Monoclinic Pb2TeS5 from first principles

Pb2TeS5 was modelled from Pb2TeO5 (C2/c) by replacing O by S.

How was it computed?
PBEsol: plane-wave DFT (VASP), gave the structure
HSE06@PBE: hybrid DFT (GPAW), at the PBEsol geometry
MACE-MPA-0: machine-learned potential, relaxed for itself

Computing times, on virtual CPUs of a shared server
Method | k-points | One run
PBEsol (VASP) | 5×5×4 | not given
LAK (VASP) | 5×5×4 | not given
HSE06@PBE (GPAW) | 3×3×2 | 7.9 min on 8 CPUs
MACE-MPA-0 | n/a | under 1 s on 1 CPU
One run is the wall time to compute the 16-atom cell from scratch, at fixed geometry with those k-points, plus any analysis of its bands, orbitals and charges, which differs between methods.

A machine-learned potential finds that this structure, once disturbed, distorts and gains at least 77 meV per atom. The HSE06@PBE k-mesh misses a band edge, which was reached by a step of 0.19 eV along the PBEsol bands. Spin-orbit coupling is left out of the properties listed below, though the crystal holds Pb and Te. The formation energy's elemental references include the S8 molecule. In PBEsol, the conduction edge lies off the points of symmetry and was only roughly located, which at times puts the electron mass 10% or more off.

Where are the atoms?
{"space_group": "C2/c (No. 15)", "abc_angstrom": [14.512, 7.025, 9.731], "angles": [90, 127.02, 90], "sites": [["S", "8f", 0.0864, 0.3141, 0.1789], ["S", "8f", 0.279, 0.3599, 0.3407], ["S", "4e", 0, 0.1698, 0.75], ["Te", "4a", 0, 0, 0], ["Pb", "8f", 0.3401, 0.0151, 0.0093]]}

What does the calculation predict?
Band gap (eV): PBEsol gives 0.43, HSE06@PBE gives 0.89
Formation energy (eV/atom): PBEsol gives −0.140, MACE-MPA-0 gives −0.087
Volume per atom (Å³): PBEsol gives 24.75, MACE-MPA-0 gives 25.74
Harmonic-mean electron mass (m_e): PBEsol gives 0.299

In PBEsol the gap is indirect; the valence edge is mainly S p and Te p; the conduction edge is mainly Te p and S p.

What is known of its stability?
At 0 K, MACE-MPA-0 finds it unstable, with imaginary vibration at the zone centre (down to 247i cm⁻¹).